Relaxed structures: SnSi2

The amount of Al in SnSi2 was varied, by putting it in place of one Si atom (site 1 of 8) in cells of 36 and 12 atoms. In each cell the atoms and the lattice relaxed.

Al substituting for Si (site 1 of 8) in SnSi2 (P3m1), 4.17% Al, relaxed in PBEsol (VASP):
{"group": "P31m", "cell": {"a": 7.109, "c": 20.247}, "sites": [["Al", "1a", 0, 0, 0.0664], ["Si", "1a", 0, 0, 0.4769], ["Si", "1a", 0, 0, 0.5926], ["Si", "1a", 0, 0, 0.9475], ["Si", "2b", "1/3", "2/3", 0.0698], ["Si", "2b", "1/3", "2/3", 0.4768], ["Si", "2b", "1/3", "2/3", 0.5928], ["Si", "2b", "1/3", "2/3", 0.953], ["Si", "3c", 0, 0.3317, 0.7427], ["Si", "3c", 0, 0.3328, 0.6268], ["Si", "3c", 0, 0.3364, 0.2449], ["Si", "3c", 0, 0.666, 0.9173], ["Sn", "3c", 0, 0.3358, 0.1178], ["Sn", "3c", 0, 0.6643, 0.789], ["Sn", "3c", 0, 0.6671, 0.4306], ["Sn", "3c", 0, 0.6689, 0.2916]]}

Al substituting for Si (site 1 of 8) in SnSi2 (P3m1), 12.5% Al, relaxed in PBEsol (VASP):
12
Lattice="4.0746 0 0 -2.0373 3.5287 0 0 0 20.6999" pbc="T T T"
Al 2.037 1.176 1.328
Sn 0 0 2.616
Si 0 0 5.169
Sn 0 2.352 6.141
Sn 0 2.352 8.954
Si 2.037 1.176 9.914
Si 2.037 1.176 12.26
Si 0 0 12.964
Si 0 0 15.306
Sn 0 2.352 16.274
Si 0 2.352 18.872
Si 2.037 1.176 19.575
